Relaxed structures: GaAlNAs

Films of GaAlNAs with (11-20) faces were cut to different thicknesses. Each has the bulk's composition, and bare surfaces. Indices refer to the conventional cell of the ordered crystal (R3m). The in-plane lattice was held at the bulk's, and all atoms relaxed.

GaAlNAs (R3m), relaxed in r2SCAN (VASP):
{"group": "R3m", "cell": {"a": 3.59, "c": 17.825}, "sites": [["Al", "3a", 0, 0, 0.9827], ["As", "3a", 0, 0, 0.377], ["Ga", "3a", 0, 0, 0.5126], ["N", "3a", 0, 0, 0.8777]]}

The (11-20) surface of GaAlNAs (R3m), 3.6 Å film, relaxed in r2SCAN (VASP):
8
Lattice="6.2928 -0.0269 0 -2.0234 5.8804 0 0 0 14.7842" pbc="T T F"
As 5.092 0.826 5.984
N 0.861 3.794 7.037
Ga 1.222 5.638 7.117
Al -0.716 2.925 7.174
Al -1.728 5.865 7.61
N 1.873 0.854 7.748
Ga 2.234 2.698 7.667
As 4.08 3.767 8.801

The (11-20) surface of GaAlNAs (R3m), 5.4 Å film, relaxed in r2SCAN (VASP):
12
Lattice="6.2928 -0.0269 0 -2.0234 5.8804 0 0 0 16.5684" pbc="T T F"
As 5.322 0.617 6.022
Al -0.685 2.944 6.629
N 0.892 3.798 6.76
Ga 1.149 5.668 6.885
Al 0.152 0.229 8.284
N 1.988 0.778 8.284
Ga 1.83 2.908 8.284
As 4.076 3.7 8.284
Ga 1.149 5.668 9.683
N 0.892 3.798 9.808
Al -0.685 2.944 9.939
As 5.322 0.617 10.547

The (11-20) surface of GaAlNAs (R3m), 7.1 Å film, relaxed in r2SCAN (VASP):
16
Lattice="6.2928 -0.0269 0 -2.0234 5.8804 0 0 0 18.3526" pbc="T T F"
As 5.29 0.63 5.889
Al -0.654 2.89 6.723
N 0.886 3.805 6.968
Ga 1.224 5.688 7.033
Al 0.198 0.176 8.018
N 1.988 0.757 8.235
Ga 1.868 2.859 8.324
As 4.142 3.682 8.352
As 5.153 0.741 10.001
Ga 0.856 5.799 10.029
N 0.976 3.698 10.118
Al -0.813 3.116 10.334
Ga 2.236 2.748 11.32
N 1.898 0.865 11.384
Al -1.665 5.83 11.63
As 4.278 3.571 12.464
